Sr2RuPbO6 (I4/m)

This crystal was modelled from Sr2RuSnO6 (I4/m; itself made from SrRuO3 by substitution) by replacing Sn by Pb.

How was it computed?
PBEsol: plane-wave DFT (VASP), gave the structure
MACE-MPA-0: machine-learned potential, relaxed for itself

Computing times, on virtual CPUs of a shared server
Method | k-points | One run
PBEsol (VASP) | 8×8×8 | 3.6 min on 8 CPUs
LAK (VASP) | 8×8×8 | 8 min on 12 CPUs
MACE-MPA-0 | n/a | under 1 s on 1 CPU
One run is the wall time to compute the 10-atom cell from scratch, at fixed geometry with those k-points, plus any analysis of its bands, orbitals and charges, which differs between methods.

A machine-learned potential finds that this structure, once disturbed, distorts and gains at least 22 meV per atom. The density of states is a broadened average over interpolated bands, and can be 20% or more from the value at the Fermi level itself. PBEsol often misses the gap of magnetic compounds like this one. The spins were started parallel, and another order may lie lower.

Where are the atoms?
Tetragonal, I4/m (No. 87), with a = 5.697 Å, c = 8.487 Å
O 8h (0.345, 0.194, 0), 4e (0, 0, 0.268)
Sr 4d (0, 1/2, 1/4)
Ru 2b (0, 0, 1/2)
Pb 2a (0, 0, 0)

What does the calculation predict?
Property | PBEsol | MACE-MPA-0
Formation energy (eV/atom) | −1.839 | −1.881
Spin moment per atom (μB) | 0.23 | n/a
Volume per atom (Å³) | 13.77 | 14.49
Density of states at E_F (states/eV per atom) | 0.24 | n/a

It has no band gap in PBEsol, and the states at the Fermi level are mainly Ru d and O p.

What is known of its stability?
At 0 K, MACE-MPA-0 finds it unstable, with imaginary vibration at the zone centre (down to 110i cm⁻¹).